Relaxed structures: Pb3SeTe2

Films of Pb3SeTe2 were cut with (001), (100) or (110) faces. Each has the bulk's composition, and bare surfaces. Indices refer to the conventional cell of the ordered crystal (P4/nmm). On the cubic axes of the simpler crystal in which Se and Te aren't told apart, (001) is of the type {100}, (100) is of the type {110} and (110) is of the type {100}. The in-plane lattice was held at the bulk's, and all atoms relaxed.

Pb3SeTe2 (P4/nmm), relaxed in HSE06:
{"group": "P4/nmm", "origin": 2, "cell": {"a": 4.539, "c": 19.181}, "sites": [["Pb", "2c", 0.25, 0.25, 0.2418], ["Pb", "2c", 0.25, 0.25, 0.5832], ["Pb", "2c", 0.25, 0.25, 0.9224], ["Se", "2c", 0.25, 0.25, 0.081], ["Te", "2c", 0.25, 0.25, 0.4137], ["Te", "2c", 0.25, 0.25, 0.7536]]}

Pb3SeTe2 (P4/nmm), relaxed in PBEsol:
{"group": "P4/nmm", "origin": 2, "cell": {"a": 4.487, "c": 18.966}, "sites": [["Pb", "2c", 0.25, 0.25, 0.2418], ["Pb", "2c", 0.25, 0.25, 0.5829], ["Pb", "2c", 0.25, 0.25, 0.9221], ["Se", "2c", 0.25, 0.25, 0.0813], ["Te", "2c", 0.25, 0.25, 0.4134], ["Te", "2c", 0.25, 0.25, 0.7532]]}

Pb3SeTe2 (P4/nmm), relaxed in r2SCAN:
{"group": "P4/nmm", "origin": 2, "cell": {"a": 4.549, "c": 19.223}, "sites": [["Pb", "2c", 0.25, 0.25, 0.2416], ["Pb", "2c", 0.25, 0.25, 0.5832], ["Pb", "2c", 0.25, 0.25, 0.9225], ["Se", "2c", 0.25, 0.25, 0.0809], ["Te", "2c", 0.25, 0.25, 0.4137], ["Te", "2c", 0.25, 0.25, 0.7539]]}

The (001) surface of Pb3SeTe2 (P4/nmm), 18.8 Å film, relaxed in HSE06:
12
Lattice="4.5393 0 0 0 4.5393 0 0 0 28.6571" pbc="T T F"
Te 2.27 0 6.334
Pb 0 2.27 6.507
Pb 2.27 0 9.438
Te 0 2.27 9.549
Se 2.27 0 12.812
Pb 0 2.27 12.941
Pb 2.27 0 15.716
Se 0 2.27 15.845
Te 2.27 0 19.108
Pb 0 2.27 19.219
Pb 2.27 0 22.15
Te 0 2.27 22.323

The (001) surface of Pb3SeTe2 (P4/nmm), 18.8 Å film, relaxed in PBEsol:
12
Lattice="4.4872 0 0 0 4.4872 0 0 0 28.6571" pbc="T T F"
Te 2.244 0 6.442
Pb 0 2.244 6.634
Pb 2.244 0 9.564
Te 0 2.244 9.677
Se 2.244 0 12.78
Pb 0 2.244 12.937
Pb 2.244 0 15.72
Se 0 2.244 15.877
Te 2.244 0 18.98
Pb 0 2.244 19.093
Pb 2.244 0 22.023
Te 0 2.244 22.215

The (001) surface of Pb3SeTe2 (P4/nmm), 18.8 Å film, relaxed in r2SCAN:
12
Lattice="4.549 0 0 0 4.549 0 0 0 28.6571" pbc="T T F"
Te 2.274 0 6.329
Pb 0 2.274 6.505
Pb 2.274 0 9.453
Te 0 2.274 9.561
Se 2.274 0 12.802
Pb 0 2.274 12.934
Pb 2.274 0 15.723
Se 0 2.274 15.855
Te 2.274 0 19.096
Pb 0 2.274 19.204
Pb 2.274 0 22.152
Te 0 2.274 22.328

The (100) surface of Pb3SeTe2 (P4/nmm), 11.3 Å film, relaxed in HSE06:
30
Lattice="4.5393 0 0 0 19.1813 0 0 0 22.0121" pbc="T T F"
Te 0 8.066 6.361
Te 0 14.631 6.385
Pb 0 11.022 6.521
Pb 0 4.394 6.587
Se 0 1.662 6.766
Pb 0 17.553 6.849
Pb 2.27 8.027 8.524
Te 2.27 11.291 8.622
Pb 2.27 14.513 8.555
Pb 2.27 1.536 8.718
Te 2.27 4.815 8.654
Se 2.27 17.642 8.759
Se 0 1.722 11.006
Pb 0 4.492 11.006
Te 0 8.053 11.006
Pb 0 11.01 11.006
Te 0 14.544 11.006
Pb 0 17.5 11.006
Pb 2.27 1.536 13.294
Se 2.27 17.642 13.253
Te 2.27 4.815 13.358
Te 2.27 11.291 13.39
Pb 2.27 8.027 13.488
Pb 2.27 14.513 13.457
Se 0 1.662 15.246
Pb 0 17.553 15.163
Pb 0 4.394 15.425
Pb 0 11.022 15.491
Te 0 14.631 15.627
Te 0 8.066 15.651

The (100) surface of Pb3SeTe2 (P4/nmm), 11.3 Å film, relaxed in PBEsol:
30
Lattice="4.4872 0 0 0 18.9661 0 0 0 22.0121" pbc="T T F"
Te 0 7.94 6.412
Te 0 14.427 6.435
Pb 0 4.394 6.624
Pb 0 10.942 6.561
Se 0 1.618 6.804
Pb 0 17.395 6.912
Pb 2.244 7.939 8.573
Pb 2.244 14.35 8.606
Te 2.244 4.758 8.7
Te 2.244 11.161 8.668
Pb 2.244 1.519 8.762
Se 2.244 17.435 8.82
Se 0 1.649 11.006
Pb 0 4.475 11.006
Te 0 7.911 11.006
Pb 0 10.925 11.006
Te 0 14.331 11.006
Pb 0 17.346 11.006
Pb 2.244 1.519 13.25
Se 2.244 17.435 13.192
Te 2.244 4.758 13.312
Te 2.244 11.161 13.344
Pb 2.244 7.939 13.439
Pb 2.244 14.35 13.406
Pb 0 17.395 15.1
Se 0 1.618 15.209
Pb 0 4.394 15.389
Pb 0 10.942 15.451
Te 0 7.94 15.6
Te 0 14.427 15.577

The (100) surface of Pb3SeTe2 (P4/nmm), 11.3 Å film, relaxed in r2SCAN:
30
Lattice="4.549 0 0 0 19.223 0 0 0 22.0121" pbc="T T F"
Te 0 8.083 6.349
Te 0 14.667 6.376
Pb 0 11.048 6.504
Pb 0 4.398 6.575
Se 0 1.662 6.769
Pb 0 17.599 6.847
Pb 2.274 8.04 8.519
Te 2.274 4.824 8.649
Te 2.274 11.317 8.615
Pb 2.274 14.542 8.55
Pb 2.274 1.532 8.724
Se 2.274 17.684 8.762
Se 0 1.721 11.006
Pb 0 4.504 11.006
Te 0 8.068 11.006
Pb 0 11.039 11.006
Te 0 14.576 11.006
Pb 0 17.546 11.006
Se 2.274 17.684 13.25
Pb 2.274 1.532 13.289
Te 2.274 4.824 13.363
Te 2.274 11.317 13.397
Pb 2.274 8.04 13.494
Pb 2.274 14.542 13.462
Se 0 1.662 15.243
Pb 0 17.599 15.165
Pb 0 4.398 15.437
Pb 0 11.048 15.508
Te 0 14.667 15.636
Te 0 8.083 15.663

The (110) surface of Pb3SeTe2 (P4/nmm), 9.6 Å film, relaxed in HSE06:
36
Lattice="19.1813 0 0 0 6.4195 0 0 0 19.3725" pbc="T T F"
Te 4.705 1.605 6.442
Te 11.244 1.605 6.447
Te 7.937 4.815 6.447
Te 14.476 4.815 6.442
Pb 7.995 1.605 6.544
Pb 11.186 4.815 6.544
Pb 14.58 1.605 6.552
Pb 4.602 4.815 6.552
Pb 1.479 1.605 6.741
Se 17.621 1.605 6.651
Se 1.56 4.815 6.651
Pb 17.703 4.815 6.741
Se 1.578 1.605 9.686
Pb 4.695 1.605 9.686
Te 7.943 1.605 9.686
Pb 11.195 1.605 9.686
Te 14.432 1.605 9.686
Pb 17.652 1.605 9.686
Pb 1.529 4.815 9.686
Te 4.749 4.815 9.686
Pb 7.987 4.815 9.686
Te 11.239 4.815 9.686
Pb 14.486 4.815 9.686
Se 17.603 4.815 9.686
Pb 1.479 1.605 12.632
Pb 17.703 4.815 12.632
Se 17.621 1.605 12.722
Se 1.56 4.815 12.722
Pb 7.995 1.605 12.828
Pb 14.58 1.605 12.821
Pb 4.602 4.815 12.821
Pb 11.186 4.815 12.828
Te 4.705 1.605 12.93
Te 11.244 1.605 12.926
Te 7.937 4.815 12.926
Te 14.476 4.815 12.93

The (110) surface of Pb3SeTe2 (P4/nmm), 9.6 Å film, relaxed in PBEsol:
36
Lattice="18.9661 0 0 0 6.3458 0 0 0 19.3725" pbc="T T F"
Te 4.662 1.586 6.469
Te 11.125 1.586 6.475
Te 7.841 4.759 6.475
Te 14.304 4.759 6.469
Pb 7.899 1.586 6.568
Pb 14.4 1.586 6.574
Pb 4.566 4.759 6.574
Pb 11.067 4.759 6.568
Se 17.422 1.586 6.668
Se 1.544 4.759 6.668
Pb 1.459 1.586 6.762
Pb 17.507 4.759 6.762
Se 1.565 1.586 9.686
Pb 4.638 1.586 9.686
Te 7.851 1.586 9.686
Pb 11.065 1.586 9.686
Te 14.268 1.586 9.686
Pb 17.458 1.586 9.686
Pb 1.509 4.759 9.686
Te 4.698 4.759 9.686
Pb 7.901 4.759 9.686
Te 11.115 4.759 9.686
Pb 14.329 4.759 9.686
Se 17.401 4.759 9.686
Pb 1.459 1.586 12.611
Pb 17.507 4.759 12.611
Se 17.422 1.586 12.704
Se 1.544 4.759 12.704
Pb 7.899 1.586 12.805
Pb 14.4 1.586 12.799
Pb 4.566 4.759 12.799
Pb 11.067 4.759 12.805
Te 4.662 1.586 12.904
Te 11.125 1.586 12.897
Te 7.841 4.759 12.897
Te 14.304 4.759 12.904

The (110) surface of Pb3SeTe2 (P4/nmm), 9.6 Å film, relaxed in r2SCAN:
36
Lattice="19.223 0 0 0 6.4332 0 0 0 19.3725" pbc="T T F"
Te 4.713 1.608 6.435
Te 11.27 1.608 6.439
Te 7.953 4.825 6.439
Te 14.51 4.825 6.435
Pb 8.009 1.608 6.539
Pb 14.61 1.608 6.546
Pb 4.613 4.825 6.546
Pb 11.214 4.825 6.539
Pb 1.478 1.608 6.738
Se 17.661 1.608 6.65
Se 1.562 4.825 6.65
Pb 17.745 4.825 6.738
Se 1.581 1.608 9.686
Pb 4.703 1.608 9.686
Te 7.96 1.608 9.686
Pb 11.22 1.608 9.686
Te 14.467 1.608 9.686
Pb 17.692 1.608 9.686
Pb 1.531 4.825 9.686
Te 4.756 4.825 9.686
Pb 8.003 4.825 9.686
Te 11.263 4.825 9.686
Pb 14.519 4.825 9.686
Se 17.642 4.825 9.686
Pb 1.478 1.608 12.634
Pb 17.745 4.825 12.634
Se 17.661 1.608 12.722
Se 1.562 4.825 12.722
Pb 8.009 1.608 12.834
Pb 14.61 1.608 12.827
Pb 4.613 4.825 12.827
Pb 11.214 4.825 12.834
Te 4.713 1.608 12.937
Te 11.27 1.608 12.933
Te 7.953 4.825 12.933
Te 14.51 4.825 12.937
